Crystal record: Ti2Pt2TlSb (I-42d)

This crystal was built from Ti2Pt2GaSb (I-42d) by replacing Ga by Tl.

Method
Structure relaxed by r2SCAN in our DFT code. Also run on that structure: the hybrid HSE06 (VASP). Relaxed separately: PBEsol (our DFT code).

Computing times, on virtual CPUs of a shared AMD EPYC server
Method | k-points | One run
r2SCAN (our DFT code) | 6×6×6 | 2 min on 1 CPU
PBEsol (our DFT code) | 6×6×6 | 63 s on 1 CPU
r2SCAN+rVV10 (VASP) | 6×6×6 | not given
TASK (GPAW) | 6×6×6 | not given
DD-RSH-CAM (VASP) | 3×3×3 | not given
HSE06 (VASP) | 3×3×3 | not given
One run is the wall time to compute the 12-atom cell from scratch, at fixed geometry with those k-points, plus any analysis of its bands, orbitals and charges, which differs between methods. One run of DD-RSH-CAM (VASP) leaves out the run for its permittivity.

Spin-orbit coupling is left out of the properties listed below, though the crystal holds Pt, Sb and Tl. For the thermal conductivity, force constants were fitted to randomly displaced supercells, with k-meshes of their own, for the phonons' Boltzmann equation with three-phonon, four-phonon and isotope scattering. The crystal is perfect, ordered and at its 0 K volume, and conduction and scattering by electrons are left out. With r2SCAN or PBEsol, half of about 90 measured crystals came within a fifth and nine in ten within a factor of 2, not counting the softest and most anharmonic, for which no value is given. A learned potential lacks long-range dipole forces, and is typically 10 to 25% from DFT.

Structure
data_Ti2Pt2TlSb
_symmetry_space_group_name_H-M 'I-42d'
_symmetry_Int_Tables_number 122
_cell_length_a 6.216
_cell_length_b 6.216
_cell_length_c 12.456
_cell_angle_alpha 90
_cell_angle_beta 90
_cell_angle_gamma 90
loop_
_atom_site_label
_atom_site_fract_x
_atom_site_fract_y
_atom_site_fract_z
Ti1 0 0 0.2451
Tl1 0 0 0
Sb1 0 0 0.5
Pt1 0.25 0.2356 0.375

Properties
Method | Band gap (eV) | Formation energy (eV/atom) | Volume per atom (Å³) | Mean lattice thermal conductivity at 300 K (W/(m K))
r2SCAN | 0.88 | −0.735 | 20.05 | 8.3
HSE06 | 1.16 | n/a | n/a | n/a
PBEsol | 0.72 | −0.635 | 19.72 | n/a

In r2SCAN the gap is direct; the valence edge is mainly Ti d; the conduction edge is mainly Ti d.

Stability
At 0 K, r2SCAN finds no imaginary vibration at the zone centre.